Relaxed structures: Zr2CoNiBi2

In Zr2CoNiBi2, every Bi atom was replaced by Sb or Pb. Each began in the structure of Zr2CoNiBi2, and the atoms and the lattice relaxed within its symmetry.

Zr2CoNiBi2 (P-4m2), relaxed in optB88-vdW (VASP):
{"group": "P-4m2", "cell": {"a": 4.416, "c": 6.243}, "sites": [["Bi", "2g", 0, 0.5, 0.7462], ["Co", "1b", 0.5, 0.5, 0], ["Ni", "1d", 0, 0, 0.5], ["Zr", "2g", 0, 0.5, 0.2407]]}

Zr2CoNiBi2 (P-4m2), relaxed in WC (SIESTA):
{"group": "P-4m2", "cell": {"a": 4.375, "c": 6.185}, "sites": [["Bi", "2g", 0, 0.5, 0.7466], ["Co", "1b", 0.5, 0.5, 0], ["Ni", "1d", 0, 0, 0.5], ["Zr", "2g", 0, 0.5, 0.2413]]}

Zr2CoNiSb2 (P-4m2), relaxed in PBEsol (our DFT code):
{"group": "P-4m2", "cell": {"a": 4.274, "c": 6.043}, "sites": [["Co", "1b", 0.5, 0.5, 0], ["Ni", "1d", 0, 0, 0.5], ["Sb", "2g", 0, 0.5, 0.7495], ["Zr", "2g", 0, 0.5, 0.2449]]}

Zr2CoNiSb2 (P-4m2), relaxed in vdW-DF3-opt2 (Quantum ESPRESSO):
{"group": "P-4m2", "cell": {"a": 4.298, "c": 6.076}, "sites": [["Co", "1b", 0.5, 0.5, 0], ["Ni", "1d", 0, 0, 0.5], ["Sb", "2g", 0, 0.5, 0.7493], ["Zr", "2g", 0, 0.5, 0.2445]]}

Zr2CoNiSb2 (P-4m2), relaxed in optB88-vdW (VASP):
{"group": "P-4m2", "cell": {"a": 4.33, "c": 6.121}, "sites": [["Co", "1b", 0.5, 0.5, 0], ["Ni", "1d", 0, 0, 0.5], ["Sb", "2g", 0, 0.5, 0.7491], ["Zr", "2g", 0, 0.5, 0.2442]]}

Zr2CoNiSb2 (P-4m2), relaxed in r2SCAN+rVV10 (our DFT code):
{"group": "P-4m2", "cell": {"a": 4.293, "c": 6.069}, "sites": [["Co", "1b", 0.5, 0.5, 0], ["Ni", "1d", 0, 0, 0.5], ["Sb", "2g", 0, 0.5, 0.7493], ["Zr", "2g", 0, 0.5, 0.2447]]}

Zr2CoNiSb2 (P-4m2), relaxed in HSE06 (our DFT code):
{"group": "P-4m2", "cell": {"a": 4.283, "c": 6.064}, "sites": [["Co", "1b", 0.5, 0.5, 0], ["Ni", "1d", 0, 0, 0.5], ["Sb", "2g", 0, 0.5, 0.7496], ["Zr", "2g", 0, 0.5, 0.244]]}

Zr2CoNiPb2 (P-4m2), spin-polarized, relaxed in PBEsol (our DFT code):
{"group": "P-4m2", "cell": {"a": 4.357, "c": 6.157}, "sites": [["Co", "1b", 0.5, 0.5, 0], ["Ni", "1d", 0, 0, 0.5], ["Pb", "2g", 0, 0.5, 0.7506], ["Zr", "2g", 0, 0.5, 0.2462]]}

Zr2CoNiPb2 (P-4m2), spin-polarized, relaxed in optB88-vdW (VASP):
{"group": "P-4m2", "cell": {"a": 4.41, "c": 6.231}, "sites": [["Co", "1b", 0.5, 0.5, 0], ["Ni", "1d", 0, 0, 0.5], ["Pb", "2g", 0, 0.5, 0.751], ["Zr", "2g", 0, 0.5, 0.2463]]}

Zr2CoNiPb2 (P-4m2), spin-polarized, relaxed in r2SCAN+rVV10 (our DFT code):
{"group": "P-4m2", "cell": {"a": 4.382, "c": 6.187}, "sites": [["Co", "1b", 0.5, 0.5, 0], ["Ni", "1d", 0, 0, 0.5], ["Pb", "2g", 0, 0.5, 0.7527], ["Zr", "2g", 0, 0.5, 0.2513]]}

Zr2CoNiPb2 (P-4m2), spin-polarized, relaxed in HSE06 (our DFT code):
{"group": "P-4m2", "cell": {"a": 4.394, "c": 6.195}, "sites": [["Co", "1b", 0.5, 0.5, 0], ["Ni", "1d", 0, 0, 0.5], ["Pb", "2g", 0, 0.5, 0.7533], ["Zr", "2g", 0, 0.5, 0.2563]]}

Zr2CoNiPb2 (P-4m2), spin-polarized, relaxed in WC (SIESTA):
{"group": "P-4m2", "cell": {"a": 4.367, "c": 6.171}, "sites": [["Co", "1b", 0.5, 0.5, 0], ["Ni", "1d", 0, 0, 0.5], ["Pb", "2g", 0, 0.5, 0.7509], ["Zr", "2g", 0, 0.5, 0.2468]]}

Zr2CoNiSb2 (P-4m2), held on the lattice of Zr2CoNiBi2, relaxed in r2SCAN (our DFT code):
{"group": "P-4m2", "cell": {"a": 4.393, "c": 6.21}, "sites": [["Co", "1b", 0.5, 0.5, 0], ["Ni", "1d", 0, 0, 0.5], ["Sb", "2g", 0, 0.5, 0.749], ["Zr", "2g", 0, 0.5, 0.2434]]}

Zr2CoNiSb2 (P-4m2), held on the lattice of Zr2CoNiBi2, relaxed in PBEsol (our DFT code):
{"group": "P-4m2", "cell": {"a": 4.361, "c": 6.162}, "sites": [["Co", "1b", 0.5, 0.5, 0], ["Ni", "1d", 0, 0, 0.5], ["Sb", "2g", 0, 0.5, 0.7494], ["Zr", "2g", 0, 0.5, 0.2438]]}

Zr2CoNiSb2 (P-4m2), held on the lattice of Zr2CoNiBi2, relaxed in optB88-vdW (VASP):
{"group": "P-4m2", "cell": {"a": 4.416, "c": 6.243}, "sites": [["Co", "1b", 0.5, 0.5, 0], ["Ni", "1d", 0, 0, 0.5], ["Sb", "2g", 0, 0.5, 0.7489], ["Zr", "2g", 0, 0.5, 0.243]]}

Zr2CoNiSb2 (P-4m2), held on the lattice of Zr2CoNiBi2, relaxed in r2SCAN+rVV10 (our DFT code):
{"group": "P-4m2", "cell": {"a": 4.376, "c": 6.187}, "sites": [["Co", "1b", 0.5, 0.5, 0], ["Ni", "1d", 0, 0, 0.5], ["Sb", "2g", 0, 0.5, 0.7492], ["Zr", "2g", 0, 0.5, 0.2437]]}

Zr2CoNiSb2 (P-4m2), held on the lattice of Zr2CoNiBi2, relaxed in HSE06 (our DFT code):
{"group": "P-4m2", "cell": {"a": 4.366, "c": 6.182}, "sites": [["Co", "1b", 0.5, 0.5, 0], ["Ni", "1d", 0, 0, 0.5], ["Sb", "2g", 0, 0.5, 0.7497], ["Zr", "2g", 0, 0.5, 0.2429]]}
